Relaxed structures: Zn2SSe

Biaxial strain was applied to Zn2SSe in the (0001) plane. Positive strain is tensile. The atoms and the rest of the lattice relaxed, so that the only stress is the imposed one.

Zn2SSe (P3m1), relaxed in r2SCAN (GPAW):
{"group": "P3m1", "cell": {"a": 3.891, "c": 6.396}, "sites": [["S", "1a", 0, 0, 0.6241], ["Se", "1c", "2/3", "1/3", 0.1272], ["Zn", "1a", 0, 0, 0.988], ["Zn", "1c", "2/3", "1/3", 0.5106]]}

Zn2SSe (P3m1), relaxed in PBE+D3(BJ) (CP2K):
{"group": "P3m1", "cell": {"a": 3.902, "c": 6.423}, "sites": [["S", "1a", 0, 0, 0.6233], ["Se", "1c", "2/3", "1/3", 0.1282], ["Zn", "1a", 0, 0, 0.9856], ["Zn", "1c", "2/3", "1/3", 0.5129]]}

Zn2SSe (P3m1), -1% biaxial strain in the (0001) plane, relaxed in PBE (GPAW):
{"group": "P3m1", "cell": {"a": 3.903, "c": 6.512}, "sites": [["S", "1a", 0, 0, 0.6252], ["Se", "1c", "2/3", "1/3", 0.1286], ["Zn", "1a", 0, 0, 0.9867], ["Zn", "1c", "2/3", "1/3", 0.5095]]}

Zn2SSe (P3m1), -1% biaxial strain in the (0001) plane, relaxed in r2SCAN (GPAW):
{"group": "P3m1", "cell": {"a": 3.853, "c": 6.432}, "sites": [["S", "1a", 0, 0, 0.6254], ["Se", "1c", "2/3", "1/3", 0.1287], ["Zn", "1a", 0, 0, 0.9866], ["Zn", "1c", "2/3", "1/3", 0.5092]]}

Zn2SSe (P3m1), -1% biaxial strain in the (0001) plane, relaxed in LDA (SIESTA):
{"group": "P3m1", "cell": {"a": 3.825, "c": 6.407}, "sites": [["S", "1a", 0, 0, 0.6249], ["Se", "1c", "2/3", "1/3", 0.13], ["Zn", "1a", 0, 0, 0.9842], ["Zn", "1c", "2/3", "1/3", 0.5109]]}

Zn2SSe (P3m1), +1% biaxial strain in the (0001) plane, relaxed in r2SCAN (GPAW):
{"group": "P3m1", "cell": {"a": 3.931, "c": 6.359}, "sites": [["S", "1a", 0, 0, 0.6229], ["Se", "1c", "2/3", "1/3", 0.1257], ["Zn", "1a", 0, 0, 0.9895], ["Zn", "1c", "2/3", "1/3", 0.5119]]}

Zn2SSe (P3m1), +1% biaxial strain in the (0001) plane, relaxed in LDA (SIESTA):
{"group": "P3m1", "cell": {"a": 3.903, "c": 6.319}, "sites": [["S", "1a", 0, 0, 0.6219], ["Se", "1c", "2/3", "1/3", 0.1266], ["Zn", "1a", 0, 0, 0.9876], ["Zn", "1c", "2/3", "1/3", 0.514]]}

Zn2SSe (P3m1), +2% biaxial strain in the (0001) plane, relaxed in PBE (GPAW):
{"group": "P3m1", "cell": {"a": 4.022, "c": 6.402}, "sites": [["S", "1a", 0, 0, 0.6218], ["Se", "1c", "2/3", "1/3", 0.1243], ["Zn", "1a", 0, 0, 0.9909], ["Zn", "1c", "2/3", "1/3", 0.513]]}

Zn2SSe (P3m1), +2% biaxial strain in the (0001) plane, relaxed in RPBE (VASP):
{"group": "P3m1", "cell": {"a": 4.08, "c": 6.497}, "sites": [["S", "1a", 0, 0, 0.6224], ["Se", "1c", "2/3", "1/3", 0.1242], ["Zn", "1a", 0, 0, 0.9909], ["Zn", "1c", "2/3", "1/3", 0.5125]]}

Zn2SSe (P3m1), +2% biaxial strain in the (0001) plane, relaxed in r2SCAN (GPAW):
{"group": "P3m1", "cell": {"a": 3.97, "c": 6.324}, "sites": [["S", "1a", 0, 0, 0.6218], ["Se", "1c", "2/3", "1/3", 0.1243], ["Zn", "1a", 0, 0, 0.9909], ["Zn", "1c", "2/3", "1/3", 0.513]]}

Zn2SSe (P3m1), +2% biaxial strain in the (0001) plane, relaxed in LDA (SIESTA):
{"group": "P3m1", "cell": {"a": 3.941, "c": 6.277}, "sites": [["S", "1a", 0, 0, 0.6204], ["Se", "1c", "2/3", "1/3", 0.1249], ["Zn", "1a", 0, 0, 0.9893], ["Zn", "1c", "2/3", "1/3", 0.5154]]}

Zn2SSe (P3m1), +2% biaxial strain in the (0001) plane, other dimensions held, relaxed in PBE (GPAW):
{"group": "P3m1", "cell": {"a": 4.022, "c": 6.474}, "sites": [["S", "1a", 0, 0, 0.6229], ["Se", "1c", "2/3", "1/3", 0.1251], ["Zn", "1a", 0, 0, 0.9901], ["Zn", "1c", "2/3", "1/3", 0.512]]}

Zn2SSe (P3m1), +2% biaxial strain in the (0001) plane, other dimensions held, relaxed in r2SCAN (GPAW):
{"group": "P3m1", "cell": {"a": 3.97, "c": 6.394}, "sites": [["S", "1a", 0, 0, 0.6229], ["Se", "1c", "2/3", "1/3", 0.1251], ["Zn", "1a", 0, 0, 0.99], ["Zn", "1c", "2/3", "1/3", 0.512]]}

Zn2SSe (P3m1), +2% biaxial strain in the (0001) plane, other dimensions held, relaxed in LDA (SIESTA):
{"group": "P3m1", "cell": {"a": 3.941, "c": 6.362}, "sites": [["S", "1a", 0, 0, 0.622], ["Se", "1c", "2/3", "1/3", 0.126], ["Zn", "1a", 0, 0, 0.988], ["Zn", "1c", "2/3", "1/3", 0.514]]}
